Relaxed structures: InGeTe

In InGeTe, a fraction x of the Ge atoms was replaced by Pb. Every composition used one cell of 12 atoms with 4 of these sites, and the atoms and the lattice relaxed.

InGeTe (C2/m), relaxed in r2SCAN+rVV10 (our DFT code):
{"group": "C2/m", "cell": {"a": 7.257, "b": 4.193, "c": 12.495, "beta": 101.15}, "sites": [["Ge", "4i", 0.177, 0, 0.5309], ["In", "4i", 0.2483, 0, 0.7447], ["Te", "4i", 0.1208, 0.5, 0.862]]}

InGeTe (C2/m), relaxed in optPBE-vdW (VASP):
{"group": "C2/m", "cell": {"a": 7.424, "b": 4.291, "c": 12.73, "beta": 101.22}, "sites": [["Ge", "4i", 0.177, 0, 0.5306], ["In", "4i", 0.2488, 0, 0.7451], ["Te", "4i", 0.121, 0.5, 0.8615]]}

In4PbGe3Te4 (Cm), relaxed in rVV10 (our DFT code):
{"group": "Cm", "cell": {"a": 24.849, "b": 4.392, "c": 7.615, "beta": 95.57}, "sites": [["Ge", "2a", 0.2303, 0.5, 0.8905], ["Ge", "2a", 0.2322, 0, 0.4292], ["Ge", "2a", 0.2645, 0.5, 0.5881], ["In", "2a", 0.1222, 0.5, 0.8675], ["In", "2a", 0.1237, 0, 0.3837], ["In", "2a", 0.3742, 0.5, 0.6232], ["In", "2a", 0.3834, 0, 0.1274], ["Pb", "2a", 0.266, 0, 0.0884], ["Te", "2a", 0.0633, 0, 0.6908], ["Te", "2a", 0.0695, 0.5, 0.1911], ["Te", "2a", 0.4336, 0, 0.801], ["Te", "2a", 0.4372, 0.5, 0.3191]]}

In2PbGeTe2 (Cm), relaxed in r2SCAN+rVV10 (our DFT code):
{"group": "Cm", "cell": {"a": 7.582, "b": 4.383, "c": 12.684, "beta": 101.48}, "sites": [["Ge", "2a", 0.3183, 0.5, 0.4553], ["In", "2a", 0.2481, 0.5, 0.2452], ["In", "2a", 0.2541, 0, 0.7615], ["Pb", "2a", 0.1771, 0, 0.531], ["Te", "2a", 0.1234, 0.5, 0.8692], ["Te", "2a", 0.3789, 0, 0.1379]]}

In2PbGeTe2 (Cm), relaxed in optPBE-vdW (VASP):
{"group": "Cm", "cell": {"a": 7.773, "b": 4.496, "c": 12.905, "beta": 101.57}, "sites": [["Ge", "2a", 0.3181, 0.5, 0.4558], ["In", "2a", 0.2478, 0.5, 0.2441], ["In", "2a", 0.2548, 0, 0.7627], ["Pb", "2a", 0.1766, 0, 0.53], ["Te", "2a", 0.124, 0.5, 0.8697], ["Te", "2a", 0.3788, 0, 0.1377]]}

In4Pb3GeTe4 (Cm), relaxed in rVV10 (our DFT code):
{"group": "Cm", "cell": {"a": 25.437, "b": 4.518, "c": 7.96, "beta": 95.58}, "sites": [["Ge", "2a", 0.2727, 0, 0.0894], ["In", "2a", 0.1126, 0, 0.3634], ["In", "2a", 0.1138, 0.5, 0.8769], ["In", "2a", 0.3798, 0, 0.1276], ["In", "2a", 0.3904, 0.5, 0.6315], ["Pb", "2a", 0.2287, 0, 0.3896], ["Pb", "2a", 0.2305, 0.5, 0.9259], ["Pb", "2a", 0.2753, 0.5, 0.5963], ["Te", "2a", 0.0584, 0.5, 0.1859], ["Te", "2a", 0.064, 0, 0.6853], ["Te", "2a", 0.4349, 0.5, 0.3042], ["Te", "2a", 0.4387, 0, 0.8241]]}

InPbTe (C2/m), relaxed in r2SCAN+rVV10 (our DFT code):
{"group": "C2/m", "cell": {"a": 7.846, "b": 4.502, "c": 13.029, "beta": 101.69}, "sites": [["In", "4i", 0.2432, 0.5, 0.2262], ["Pb", "4i", 0.1821, 0, 0.549], ["Te", "4i", 0.1229, 0.5, 0.8727]]}

InPbTe (C2/m), relaxed in optPBE-vdW (VASP):
{"group": "C2/m", "cell": {"a": 8.008, "b": 4.612, "c": 13.332, "beta": 101.54}, "sites": [["In", "4i", 0.2422, 0.5, 0.2234], ["Pb", "4i", 0.183, 0, 0.5501], ["Te", "4i", 0.1238, 0.5, 0.8751]]}
